Cd7Al (Fm-3m)

Cd7Al was derived from Au7Al (Fm-3m) by replacing Au by Cd.

How was it computed?
Structure relaxed by r2SCAN in our DFT code. Relaxed separately: the hybrid HSE06 (our DFT code) and PBEsol (VASP).

Computing times, on virtual CPUs of a shared AMD EPYC server
Method | k-points | One run
r2SCAN (our DFT code) | 8×8×8 | 45 s on 1 CPU
r2SCAN (VASP) | 8×8×8 | not given
PBEsol (VASP) | 8×8×8 | not given
r2SCAN+SOC (our DFT code) | 8×8×8 | 58 s on 2 CPUs
mBEEF (VASP) | 8×8×8 | not given
HSE06 (our DFT code) | 7×7×7 | 49 s on 12 CPUs
One run is the wall time to compute the 8-atom cell from scratch, at fixed geometry with those k-points, plus any analysis of its bands, orbitals and charges, which differs between methods.

A machine-learned potential finds that this structure, once disturbed, distorts and gains at least 9 meV per atom. HSE06 tends to make a metal's bands too wide and its moments too large, so a GGA is often nearer to measurement. The density of states is a broadened average over interpolated bands, and can be 20% or more from the value at the Fermi level itself.

Where are the atoms?
The crystal is cubic (Fm-3m). Its primitive cell in extended XYZ format, in Å:
8
Lattice="0 4.3944 4.3944 4.3944 0 4.3944 4.3944 4.3944 0" pbc="T T T"
Al 4.394 4.394 4.394
Cd 0 0 0
Cd 0 2.197 2.197
Cd 2.197 4.394 2.197
Cd 4.394 2.197 2.197
Cd 2.197 0 2.197
Cd 2.197 2.197 4.394
Cd 2.197 2.197 0

What does the calculation predict?
Property | r2SCAN | HSE06 | PBEsol
Formation energy (eV/atom) | 0.081 | 0.050 | 0.059
Volume per atom (Å³) | 21.22 | 21.70 | 20.59
Bulk modulus (GPa) | n/a | 52 | 62
Density of states at E_F (states/eV per atom) | 0.32 | 0.29 | 0.33
Shear modulus (GPa) | n/a | 21 | n/a

It has no band gap in r2SCAN, and the states at the Fermi level are mainly Cd p and Cd s. It has none in HSE06 either. With 10×10×10 k-points in place of 8×8×8, r2SCAN gives a density of states at E_F of 0.36 states/eV per atom.

What is known of its stability?
At 0 K, PBEsol+D3(BJ)-ATM in our DFT code finds no imaginary vibration at the zone centre, though the machine-learned potential PET-OMat-S finds almost no stiffness against one strain. In r2SCAN it is unstable against its elements.